Relaxed structures: PbTe

In PbTe, one Te atom in 16 was replaced by S or Sn. All runs used one cell of 32 atoms, in which the atoms and the lattice relaxed.

S substituting for Te in PbTe (Fm-3m), 1 in 16, relaxed in r2SCAN:
{"group": "R3m", "cell": {"a": 18.398, "c": 11.372}, "sites": [["Pb", "3a", 0, 0, 0.9982], ["Pb", "9b", 0.0759, 0.1518, 0.6513], ["Pb", "9b", "1/6", 0.3333, 0.3312], ["Pb", "9b", 0.1692, 0.0846, 0.3264], ["Pb", "18c", 0.002, 0.2517, 0.9945], ["S", "3a", 0, 0, 0.5213], ["Te", "9b", 0.0836, 0.1672, 0.1716], ["Te", "9b", 0.1668, 0.0834, 0.8396], ["Te", "9b", 0.1678, 0.3357, 0.8393], ["Te", "18c", 0.0844, 0.4176, 0.1726]]}

S substituting for Te in PbTe (Fm-3m), 1 in 16, relaxed in PBEsol:
{"group": "R3m", "cell": {"a": 18.155, "c": 11.144}, "sites": [["Pb", "3a", 0, 0, 0.0008], ["Pb", "9b", 0.0763, 0.1526, 0.6525], ["Pb", "9b", 0.1667, 0.3334, 0.3344], ["Pb", "9b", 0.1679, 0.0839, 0.3307], ["Pb", "18c", 0.0025, 0.2515, 0.9966], ["S", "3a", 0, 0, 0.5123], ["Te", "9b", 0.0835, 0.1671, 0.1704], ["Te", "9b", 0.1665, 0.0832, 0.8375], ["Te", "9b", 0.1675, 0.335, 0.8351], ["Te", "18c", 0.0839, 0.417, 0.171]]}

Sn substituting for Te in PbTe (Fm-3m), 1 in 16, spin-polarized, relaxed in r2SCAN:
{"group": "Im-3m", "cell": {"a": 13.035}, "sites": [["Pb", "8c", 0.25, 0.25, 0.25], ["Pb", "12d", 0, 0.25, 0.5], ["Pb", "12e", 0, 0, 0.2472], ["Sn", "2a", 0, 0, 0], ["Te", "6b", 0, 0, 0.5], ["Te", "24h", 0, 0.2505, 0.2505]]}

Sn substituting for Te in PbTe (Fm-3m), 1 in 16, spin-polarized, relaxed in PBEsol:
{"group": "Im-3m", "cell": {"a": 12.855}, "sites": [["Pb", "8c", 0.25, 0.25, 0.25], ["Pb", "12d", 0, 0.25, 0.5], ["Pb", "12e", 0, 0, 0.2477], ["Sn", "2a", 0, 0, 0], ["Te", "6b", 0, 0, 0.5], ["Te", "24h", 0, 0.2505, 0.2505]]}
